Relaxed structures: PdCu4Au2

Superlattices of PdCu4Au2 and PdCd4Au2 were built with (100) interfaces. Each has n planes of Cu and then n of Cd, and n was varied. Each stands free: its atoms and lattice relaxed, so the two kinds of layer share one in-plane lattice. The two pure crystals are given unstrained, in the same structure.

PdCd2Cu2Au2 (Pmm2), 1 + 1 superlattice, relaxed in PBEsol (VASP) (doubtful: the cells may differ in a second way, such as a distortion that only some of them made, so their differences needn't come from the stated change):
{"group": "Pmm2", "cell": {"a": 3.664, "b": 4.02, "c": 8.104}, "sites": [["Au", "1b", 0, 0.5, 0.752], ["Au", "1c", 0.5, 0, 0.2474], ["Cd", "1a", 0, 0, 0.5153], ["Cd", "1b", 0, 0.5, 0.2416], ["Cu", "1c", 0.5, 0, 0.7663], ["Cu", "1d", 0.5, 0.5, 0.9873], ["Pd", "1a", 0, 0, 0.9901]]}

PdCd2Cu2Au2 (Pm), 2 + 2 superlattice, relaxed in PBEsol (VASP):
{"group": "Pm", "cell": {"a": 7.772, "b": 3.874, "c": 7.783, "beta": 90.35}, "sites": [["Au", "1a", 0.2302, 0, 0.7336], ["Au", "1a", 0.3006, 0, 0.2737], ["Au", "1b", 0.7201, 0.5, 0.5281], ["Au", "1b", 0.7563, 0.5, 0.9772], ["Cd", "1a", 0.5117, 0, 0.9345], ["Cd", "1a", 0.6854, 0, 0.2595], ["Cd", "1b", 0.2579, 0.5, 0.0008], ["Cd", "1b", 0.9995, 0.5, 0.2595], ["Cu", "1a", 0.4974, 0, 0.5487], ["Cu", "1a", 0.7826, 0, 0.7431], ["Cu", "1b", 0.2665, 0.5, 0.5074], ["Cu", "1b", 0.999, 0.5, 0.7353], ["Pd", "1a", 0.0026, 0, 0.007], ["Pd", "1a", 0.9901, 0, 0.4916]]}

PdCd4Au2 (P-4m2), relaxed in PBEsol (VASP):
{"group": "P-4m2", "cell": {"a": 4.015, "c": 8.439}, "sites": [["Au", "2g", 0, 0.5, 0.2553], ["Cd", "1b", 0.5, 0.5, 0], ["Cd", "1d", 0, 0, 0.5], ["Cd", "2g", 0, 0.5, 0.7456], ["Pd", "1a", 0, 0, 0]]}
